Relaxed structures: Mg4Pt2PdIn

In Mg4Pt2PdIn, a fraction x of the In atoms was replaced by Zn. Every composition used one cell of 16 atoms with 2 of these sites, and the atoms and the lattice relaxed.

Mg4Pt2PdIn (C2/m), relaxed in PBEsol (our DFT code):
{"group": "C2/m", "cell": {"a": 7.846, "b": 4.54, "c": 7.917, "beta": 109.26}, "sites": [["In", "2d", 0, 0.5, 0.5], ["Mg", "4i", 0.1177, 0, 0.3528], ["Mg", "4i", 0.1311, 0.5, 0.893], ["Pd", "2a", 0, 0, 0], ["Pt", "4i", 0.247, 0, 0.7411]]}

Mg4Pt2PdIn (C2/m), relaxed in r2SCAN (VASP):
{"group": "C2/m", "cell": {"a": 7.863, "b": 4.553, "c": 7.93, "beta": 109.24}, "sites": [["In", "2d", 0, 0.5, 0.5], ["Mg", "4i", 0.1174, 0, 0.3523], ["Mg", "4i", 0.1312, 0.5, 0.8933], ["Pd", "2a", 0, 0, 0], ["Pt", "4i", 0.2469, 0, 0.7405]]}

Mg8Pt4Pd2ZnIn (P2/m), relaxed in HSE06 (our DFT code):
{"group": "P2/m", "cell": {"a": 7.849, "b": 4.519, "c": 7.891, "beta": 109.64}, "sites": [["In", "1g", 0.5, 0, 0.5], ["Mg", "2m", 0.1121, 0, 0.3618], ["Mg", "2m", 0.3675, 0, 0.1073], ["Mg", "2n", 0.1262, 0.5, 0.885], ["Mg", "2n", 0.3708, 0.5, 0.6419], ["Pd", "1a", 0, 0, 0], ["Pd", "1e", 0.5, 0.5, 0], ["Pt", "2m", 0.2488, 0, 0.7418], ["Pt", "2n", 0.2564, 0.5, 0.2617], ["Zn", "1f", 0, 0.5, 0.5]]}

Mg4Pt2PdZn (C2/m), relaxed in PBEsol (our DFT code):
{"group": "C2/m", "cell": {"a": 7.709, "b": 4.461, "c": 7.74, "beta": 109.14}, "sites": [["Mg", "4i", 0.1227, 0, 0.3692], ["Mg", "4i", 0.1273, 0.5, 0.8813], ["Pd", "2a", 0, 0, 0], ["Pt", "4i", 0.2488, 0, 0.7443], ["Zn", "2d", 0, 0.5, 0.5]]}

Mg4Pt2PdZn (C2/m), relaxed in r2SCAN (VASP):
{"group": "C2/m", "cell": {"a": 7.732, "b": 4.46, "c": 7.763, "beta": 109.37}, "sites": [["Mg", "4i", 0.1228, 0, 0.3691], ["Mg", "4i", 0.1271, 0.5, 0.8814], ["Pd", "2a", 0, 0, 0], ["Pt", "4i", 0.2481, 0, 0.7435], ["Zn", "2d", 0, 0.5, 0.5]]}

Mg4Pt2PdZn (C2/m), relaxed in HSE06 (our DFT code) (doubtful: this method may have relaxed the cell to another structure than the given one):
{"group": "C2/m", "cell": {"a": 7.845, "b": 4.439, "c": 7.872, "beta": 110.76}, "sites": [["Mg", "4i", 0.1235, 0, 0.3671], ["Mg", "4i", 0.1267, 0.5, 0.8834], ["Pd", "2a", 0, 0, 0], ["Pt", "4i", 0.2447, 0, 0.7419], ["Zn", "2d", 0, 0.5, 0.5]]}
